Relaxed structures: Cu2CdGeTe4

One point defect at a time was put into strained Cu2CdGeTe4: Te vacancy (site 1 of 2); Ge-on-Te antisite (site 2 of 2). The perfect cell has 32 atoms. Its lattice was held, and the atoms relaxed.

A neutral Te vacancy (site 1 of 2) in Cu2CdGeTe4 (C2), under +0.75% of biaxial strain in the (110) plane, 32-atom cell, relaxed in PBE:
31
Lattice="5.081 7.1984 0.0038 2.5667 -7.1994 8.6901 7.6433 -0.0073 -8.6901" pbc="T T T"
Cd 7.73 -0.043 -4.391
Te 7.618 2.821 -4.388
Te 10.093 6.292 -4.263
Cu 9.877 3.829 -3.867
Te 11.448 2.509 -2.426
Te 3.851 2.532 -2.286
Ge 8.865 -3.614 -2.219
Cu 11.477 -0.132 -2.215
Cu 3.836 -0.089 -2.083
Ge 6.339 3.608 -2.13
Te 8.997 -0.916 -2.014
Te 6.438 6.312 -2.017
Cd 12.449 -3.343 -0.454
Cd 10.158 3.516 -0.063
Te 10.023 -4.629 0.041
Te 5.118 -0.862 0.039
Te 12.84 -0.649 -0.026
Cu 7.572 -0.111 -0.019
Cu 0.074 -0.01 0.022
Te 7.487 2.494 0.049
Te 8.906 -0.987 2.016
Te 1.455 -0.89 2.009
Cu 7.007 3.83 2.145
Cu 8.888 -3.595 2.17
Ge 11.426 -0.016 2.2
Ge 3.917 0.367 2.206
Te 6.43 -4.522 2.308
Te 2.64 -4.445 4.315
Te 4.93 -1.102 4.327
Cu 5.119 -3.692 4.379
Cd 7.54 -0.107 4.364

A neutral Ge-on-Te antisite (site 2 of 2) in Cu2CdGeTe4 (C2), under +0.75% of biaxial strain in the (110) plane, 32-atom cell, spin-polarized, relaxed in PBE:
32
Lattice="5.081 7.1984 0.0038 2.5667 -7.1994 8.6901 7.6433 -0.0073 -8.6901" pbc="T T T"
Te 11.48 2.737 -6.397
Te 7.695 2.828 -4.382
Cd 7.611 -0.026 -4.319
Cu 10.18 3.588 -4.333
Te 10.026 6.183 -4.318
Te 11.468 2.571 -2.295
Ge 8.927 -3.627 -2.161
Cu 3.81 -0.015 -2.181
Ge 6.339 3.569 -2.152
Cu 11.509 -0.042 -2.123
Te 9.026 -0.904 -1.977
Te 6.409 6.29 -2.007
Ge 12.882 -0.615 -0.181
Te 5.152 -0.759 -0.055
Cd 12.714 -3.308 -0.026
Cu 7.642 -0.02 0.029
Cu 15.213 -0.005 -0.008
Te 10.084 -4.621 0.087
Cd 5.103 -3.608 0.053
Te 7.512 2.572 0.082
Te 1.24 -0.986 2.006
Te 9.011 -0.973 2.019
Ge 11.606 -0.05 1.976
Cu 8.905 -3.6 2.183
Ge 3.801 0.014 2.17
Cu 6.32 3.583 2.19
Te 6.456 -4.535 2.364
Te 2.62 -4.353 4.28
Cd 7.662 -0.012 4.319
Cu 5.106 -3.612 4.378
Te 4.992 -1.019 4.422
Te 6.364 -4.585 6.418
